Computed properties of Ba2FeNiO6 (P4/mmm)

Ba2FeNiO6 was modelled from Ba2MnCoO6 (P4/mmm; itself made from BaFeO3 by substitution) by replacing Co by Ni, then replacing Mn by Fe.

How was it computed?
We optimised the atoms and lattice with plane-wave PBE in VASP, keeping the symmetry. We then ran SCAN (VASP) on the result. For comparison we relaxed it with the machine-learned potential PET-OMat-S.

Computing times, on virtual CPUs of a shared server
Method | k-points | One run
PBE (VASP) | 8×8×4 | 2.9 min on 4 CPUs
SCAN (VASP) | 8×8×4 | 8.2 min on 12 CPUs
PET-OMat-S | n/a | under 1 s on 1 CPU
One run is the wall time to compute the 10-atom cell from scratch, at fixed geometry with those k-points, plus any analysis of its bands, orbitals and charges, which differs between methods.

The density of states is a broadened average over interpolated bands, and can be 20% or more from the value at the Fermi level itself. PBE often misses the gap of magnetic compounds like this one. Bulk Ba2FeNiO6 was computed with parallel spins. At its relaxed geometry under PBE, one antiparallel start ends about 105 meV per magnetic atom higher, and no other order was tried.

Where are the atoms?
The crystal is tetragonal (P4/mmm). Its primitive cell in fractional coordinates:
a, b, c = 3.96, 3.96, 8.019 Å; α, β, γ = 90°, 90°, 90°
O 0.5 0.5 0.7638
O 0 0.5 0
O 0.5 0 0
O 0.5 0.5 0.2362
O 0 0.5 0.5
O 0.5 0 0.5
Fe 0.5 0.5 0
Ni 0.5 0.5 0.5
Ba 0 0 0.7482
Ba 0 0 0.2518

What is known of its stability?
At 0 K, PET-OMat-S finds no imaginary vibration in a supercell of 40 atoms.

What does the calculation predict?
Property | Method and value
Formation energy (eV/atom) | PBE gives −1.655
Spin moment per atom (μB) | PBE gives 0.52, SCAN gives 0.52
Volume per atom (Å³) | PBE gives 12.57, PET-OMat-S gives 13.17
Bulk modulus (GPa) | PET-OMat-S gives 103
Density of states at E_F (states/eV per atom) | PBE gives 0.71, SCAN gives 0.56

It has no band gap in PBE, and the states at the Fermi level are mainly O p and Ni d.